Relaxed structures: SnS2

The amount of Mg in SnS2 was varied, by putting it in place of one Sn atom in cells of 48 and 12 atoms. In each cell the atoms and the lattice relaxed.

SnS2 (Fd-3m), relaxed in LAK (VASP):
{"group": "Fd-3m", "origin": 2, "cell": {"a": 10.506}, "sites": [["S", "32e", 0.004, 0.004, 0.746], ["Sn", "16d", 0, 0, 0.5]]}

Mg substituting for Sn in SnS2 (Fd-3m), 6.25% Mg, spin-polarized, relaxed in r2SCAN (our DFT code):
{"group": "C2/m", "cell": {"a": 14.783, "b": 14.749, "c": 12.682, "beta": 124.51}, "sites": [["Mg", "2c", 0, 0, 0.5], ["S", "4i", 0.1237, 0.5, 0.2495], ["S", "4i", 0.1265, 0.5, 0.7476], ["S", "4i", 0.1311, 0, 0.2559], ["S", "4i", 0.134, 0, 0.7483], ["S", "8j", 0.1237, 0.2471, 0.2461], ["S", "8j", 0.1244, 0.3697, 0.0019], ["S", "8j", 0.126, 0.3783, 0.5024], ["S", "8j", 0.1286, 0.1258, 0.0036], ["S", "8j", 0.1324, 0.1219, 0.51], ["S", "8j", 0.1324, 0.2494, 0.7546], ["Sn", "2d", 0, 0.5, 0.5], ["Sn", "4e", 0.25, 0.25, 0], ["Sn", "4g", 0, 0.2459, 0], ["Sn", "4i", 0.2498, 0.5, 0.4962], ["Sn", "8j", 0.2447, 0.3745, 0.2481], ["Sn", "8j", 0.2493, 0.3755, 0.7485]]}

Mg substituting for Sn in SnS2 (Fd-3m), 6.25% Mg, spin-polarized, relaxed in PBEsol (our DFT code):
{"group": "C2/m", "cell": {"a": 14.69, "b": 14.559, "c": 12.61, "beta": 124.82}, "sites": [["Mg", "2c", 0, 0, 0.5], ["S", "4i", 0.1229, 0.5, 0.249], ["S", "4i", 0.1257, 0.5, 0.749], ["S", "4i", 0.1286, 0, 0.2531], ["S", "4i", 0.1309, 0, 0.751], ["S", "8j", 0.1244, 0.372, 0.001], ["S", "8j", 0.1245, 0.2483, 0.2481], ["S", "8j", 0.1251, 0.3764, 0.5009], ["S", "8j", 0.1272, 0.1244, 0.0018], ["S", "8j", 0.1287, 0.2497, 0.7522], ["S", "8j", 0.1303, 0.124, 0.5052], ["Sn", "2d", 0, 0.5, 0.5], ["Sn", "4e", 0.25, 0.25, 0], ["Sn", "4g", 0, 0.2473, 0], ["Sn", "4i", 0.2495, 0, 0.5026], ["Sn", "8j", 0.2485, 0.3762, 0.2503], ["Sn", "8j", 0.2495, 0.3751, 0.749]]}

Mg substituting for Sn in SnS2 (Fd-3m), 25% Mg, relaxed in r2SCAN (our DFT code):
{"group": "C2/m", "cell": {"a": 12.486, "b": 7.206, "c": 7.526, "beta": 123.59}, "sites": [["Mg", "2d", 0, 0.5, 0.5], ["S", "4i", 0.247, 0.5, 0.2409], ["S", "4i", 0.2497, 0.5, 0.7601], ["S", "8j", 0.0051, 0.2555, 0.76], ["Sn", "2b", 0, 0.5, 0], ["Sn", "4e", 0.25, 0.25, 0]]}

Mg substituting for Sn in SnS2 (Fd-3m), 25% Mg, relaxed in PBEsol (our DFT code):
{"group": "C2/m", "cell": {"a": 12.3, "b": 7.102, "c": 7.455, "beta": 123.35}, "sites": [["Mg", "2a", 0, 0, 0], ["S", "4i", 0.2478, 0.5, 0.7427], ["S", "4i", 0.2489, 0, 0.7468], ["S", "8j", 0.0026, 0.2496, 0.2574], ["Sn", "2c", 0, 0, 0.5], ["Sn", "4f", 0.25, 0.25, 0.5]]}

Mg substituting for Sn in SnS2 (Fd-3m), 25% Mg, relaxed in LAK (VASP):
{"group": "C2/m", "cell": {"a": 12.617, "b": 7.286, "c": 7.552, "beta": 123.77}, "sites": [["Mg", "2a", 0, 0, 0], ["S", "4i", 0.2459, 0, 0.738], ["S", "4i", 0.2474, 0, 0.2597], ["S", "8j", 0.0064, 0.2414, 0.2601], ["Sn", "2c", 0, 0, 0.5], ["Sn", "4f", 0.25, 0.25, 0.5]]}
